Relaxed structures: AgIn2

Superlattices of AgIn2 and NiIn2 were built with (001) interfaces. Each has n planes of Ag and then n of Ni, and n was varied. Each stands free: its atoms and lattice relaxed, so the two kinds of layer share one in-plane lattice. The two pure crystals are given unstrained, in the same structure.

AgIn2 (I4/mcm), relaxed in vdW-DF3-opt1 (Quantum ESPRESSO):
{"group": "I4/mcm", "cell": {"a": 6.822, "c": 5.717}, "sites": [["Ag", "4a", 0, 0, 0.25], ["In", "8h", 0.155, 0.345, 0.5]]}

AgIn2 (I4/mcm), relaxed in AM05 (SIESTA):
{"group": "I4/mcm", "cell": {"a": 6.836, "c": 5.655}, "sites": [["Ag", "4a", 0, 0, 0.25], ["In", "8h", 0.1549, 0.3451, 0.5]]}

NiAgIn4 (P4/nbm), 1 + 1 superlattice, relaxed in PBEsol (VASP):
{"group": "P4/nbm", "origin": 2, "cell": {"a": 6.603, "c": 5.448}, "sites": [["Ag", "2a", 0.25, 0.25, 0], ["In", "8m", 0.0871, 0.5871, 0.734], ["Ni", "2b", 0.25, 0.25, 0.5]]}

NiAgIn4 (P4/nbm), 1 + 1 superlattice, relaxed in vdW-DF3-opt1 (Quantum ESPRESSO):
{"group": "P4/nbm", "origin": 2, "cell": {"a": 6.598, "c": 5.534}, "sites": [["Ag", "2a", 0.25, 0.25, 0], ["In", "8m", 0.0868, 0.5868, 0.7333], ["Ni", "2b", 0.25, 0.25, 0.5]]}

NiAgIn4 (P4/nbm), 1 + 1 superlattice, relaxed in AM05 (SIESTA):
{"group": "P4/nbm", "origin": 2, "cell": {"a": 6.619, "c": 5.417}, "sites": [["Ag", "2a", 0.25, 0.25, 0], ["In", "8m", 0.0878, 0.5878, 0.7333], ["Ni", "2b", 0.25, 0.25, 0.5]]}

NiAgIn4 (P4/mbm), 2 + 2 superlattice, relaxed in PBEsol (VASP):
{"group": "P4/mbm", "cell": {"a": 6.573, "c": 11.019}, "sites": [["Ag", "4e", 0, 0, 0.134], ["In", "4g", 0.1568, 0.6568, 0], ["In", "4h", 0.1718, 0.6718, 0.5], ["In", "8k", 0.1611, 0.3389, 0.2666], ["Ni", "4e", 0, 0, 0.3836]]}

NiAgIn4 (P4/mbm), 2 + 2 superlattice, relaxed in vdW-DF3-opt1 (Quantum ESPRESSO):
{"group": "P4/mbm", "cell": {"a": 6.598, "c": 11.08}, "sites": [["Ag", "4e", 0, 0, 0.1344], ["In", "4g", 0.1564, 0.6564, 0], ["In", "4h", 0.1711, 0.6711, 0.5], ["In", "8k", 0.1609, 0.3391, 0.2673], ["Ni", "4e", 0, 0, 0.3844]]}

NiAgIn4 (P4/mbm), 2 + 2 superlattice, relaxed in AM05 (SIESTA):
{"group": "P4/mbm", "cell": {"a": 6.575, "c": 11.02}, "sites": [["Ag", "4e", 0, 0, 0.135], ["In", "4g", 0.1567, 0.6567, 0], ["In", "4h", 0.17, 0.67, 0.5], ["In", "8k", 0.1609, 0.3391, 0.2684], ["Ni", "4e", 0, 0, 0.3847]]}

NiIn2 (I4/mcm), relaxed in r2SCAN (VASP):
{"group": "I4/mcm", "cell": {"a": 6.317, "c": 5.603}, "sites": [["In", "8h", 0.1833, 0.3167, 0.5], ["Ni", "4a", 0, 0, 0.25]]}

NiIn2 (I4/mcm), relaxed in vdW-DF3-opt1 (Quantum ESPRESSO):
{"group": "I4/mcm", "cell": {"a": 6.353, "c": 5.427}, "sites": [["In", "8h", 0.1742, 0.3258, 0.5], ["Ni", "4a", 0, 0, 0.25]]}

NiIn2 (I4/mcm), relaxed in AM05 (SIESTA):
{"group": "I4/mcm", "cell": {"a": 6.338, "c": 5.346}, "sites": [["In", "8h", 0.1727, 0.3273, 0.5], ["Ni", "4a", 0, 0, 0.25]]}
